Relaxed structures: Ta2WMo5N8

The amount of Bi in Ta2WMo5N8 was varied, by putting it in place of one Mo atom (site 2 of 5) in cells of 64 and 16 atoms. In each cell the atoms and the lattice relaxed.

Bi substituting for Mo (site 2 of 5) in Ta2WMo5N8 (P3m1), 5% Bi, relaxed in r2SCAN:
{"group": "P3m1", "cell": {"a": 5.76, "c": 23.136}, "sites": [["Bi", "1a", 0, 0, 0.3762], ["Mo", "1a", 0, 0, 0.1225], ["Mo", "1a", 0, 0, 0.6278], ["Mo", "1a", 0, 0, 0.75], ["Mo", "1a", 0, 0, 0.8722], ["Mo", "3d", 0.0011, 0.5006, 0.75], ["Mo", "3d", 0.5001, 0.0002, 0.8723], ["Mo", "3d", 0.5005, 0.0009, 0.6279], ["Mo", "3d", 0.5006, 0.0013, 0.1226], ["Mo", "3d", 0.5009, 0.0017, 0.3766], ["N", "1b", "1/3", "2/3", 0.3177], ["N", "1b", "1/3", "2/3", 0.4349], ["N", "1b", "1/3", "2/3", 0.8137], ["N", "1b", "1/3", "2/3", 0.9321], ["N", "1c", "2/3", "1/3", 0.0632], ["N", "1c", "2/3", "1/3", 0.1844], ["N", "1c", "2/3", "1/3", 0.5634], ["N", "1c", "2/3", "1/3", 0.6864], ["N", "3d", 0.1664, 0.3328, 0.1816], ["N", "3d", 0.1666, 0.3333, 0.6869], ["N", "3d", 0.1669, 0.3337, 0.0629], ["N", "3d", 0.1671, 0.3342, 0.5692], ["N", "3d", 0.3332, 0.1666, 0.932], ["N", "3d", 0.3337, 0.1668, 0.8137], ["N", "3d", 0.3493, 0.1747, 0.4492], ["N", "3d", 0.3511, 0.1755, 0.3072], ["Ta", "1a", 0, 0, 0.2474], ["Ta", "1a", 0, 0, 0.9977], ["Ta", "3d", 0.0074, 0.5037, 0.2479], ["Ta", "3d", 0.5004, 0.0007, 0.9974], ["W", "1a", 0, 0, 0.5049], ["W", "3d", 0.0194, 0.5097, 0.5043]]}

Bi substituting for Mo (site 2 of 5) in Ta2WMo5N8 (P3m1), 5% Bi, relaxed in PBEsol:
{"group": "P3m1", "cell": {"a": 5.731, "c": 22.98}, "sites": [["Bi", "1a", 0, 0, 0.3761], ["Mo", "1a", 0, 0, 0.1225], ["Mo", "1a", 0, 0, 0.628], ["Mo", "1a", 0, 0, 0.7501], ["Mo", "1a", 0, 0, 0.8722], ["Mo", "3d", 0.0004, 0.5002, 0.7501], ["Mo", "3d", 0.5001, 0.0001, 0.8723], ["Mo", "3d", 0.5004, 0.0008, 0.6281], ["Mo", "3d", 0.5004, 0.0009, 0.1224], ["Mo", "3d", 0.5008, 0.0015, 0.3767], ["N", "1b", "1/3", "2/3", 0.3173], ["N", "1b", "1/3", "2/3", 0.4357], ["N", "1b", "1/3", "2/3", 0.8132], ["N", "1b", "1/3", "2/3", 0.9321], ["N", "1c", "2/3", "1/3", 0.0628], ["N", "1c", "2/3", "1/3", 0.1835], ["N", "1c", "2/3", "1/3", 0.5646], ["N", "1c", "2/3", "1/3", 0.6869], ["N", "3d", 0.1666, 0.3332, 0.1817], ["N", "3d", 0.1667, 0.3335, 0.0626], ["N", "3d", 0.1668, 0.3335, 0.6875], ["N", "3d", 0.1668, 0.3336, 0.5692], ["N", "3d", 0.3333, 0.1666, 0.9321], ["N", "3d", 0.3336, 0.1668, 0.8135], ["N", "3d", 0.3496, 0.1748, 0.4483], ["N", "3d", 0.352, 0.176, 0.3078], ["Ta", "1a", 0, 0, 0.2475], ["Ta", "1a", 0, 0, 0.9976], ["Ta", "3d", 0.0037, 0.5019, 0.2477], ["Ta", "3d", 0.5002, 0.0003, 0.9974], ["W", "1a", 0, 0, 0.5047], ["W", "3d", 0.0145, 0.5073, 0.5045]]}

Bi substituting for Mo (site 2 of 5) in Ta2WMo5N8 (P3m1), 5% Bi, relaxed in HSE06:
{"group": "P3m1", "cell": {"a": 5.725, "c": 22.986}, "sites": [["Bi", "1a", 0, 0, 0.3762], ["Mo", "1a", 0, 0, 0.1226], ["Mo", "1a", 0, 0, 0.6276], ["Mo", "1a", 0, 0, 0.7498], ["Mo", "1a", 0, 0, 0.8719], ["Mo", "3d", 0.0039, 0.5019, 0.7497], ["Mo", "3d", 0.5002, 0.0004, 0.872], ["Mo", "3d", 0.5003, 0.0007, 0.6279], ["Mo", "3d", 0.5007, 0.0013, 0.3771], ["Mo", "3d", 0.5007, 0.0015, 0.1226], ["N", "1b", "1/3", "2/3", 0.3186], ["N", "1b", "1/3", "2/3", 0.435], ["N", "1b", "1/3", "2/3", 0.8139], ["N", "1b", "1/3", "2/3", 0.9314], ["N", "1c", "2/3", "1/3", 0.0636], ["N", "1c", "2/3", "1/3", 0.1837], ["N", "1c", "2/3", "1/3", 0.5644], ["N", "1c", "2/3", "1/3", 0.6865], ["N", "3d", 0.1664, 0.3327, 0.1814], ["N", "3d", 0.1665, 0.3331, 0.6865], ["N", "3d", 0.1669, 0.3339, 0.0634], ["N", "3d", 0.1671, 0.3342, 0.5695], ["N", "3d", 0.3331, 0.1665, 0.9313], ["N", "3d", 0.3338, 0.1669, 0.8136], ["N", "3d", 0.3501, 0.1751, 0.4481], ["N", "3d", 0.3523, 0.1762, 0.3085], ["Ta", "1a", 0, 0, 0.2477], ["Ta", "1a", 0, 0, 0.9976], ["Ta", "3d", 0.0062, 0.5031, 0.2482], ["Ta", "3d", 0.5004, 0.0008, 0.9973], ["W", "1a", 0, 0, 0.5047], ["W", "3d", 0.0179, 0.509, 0.5043]]}
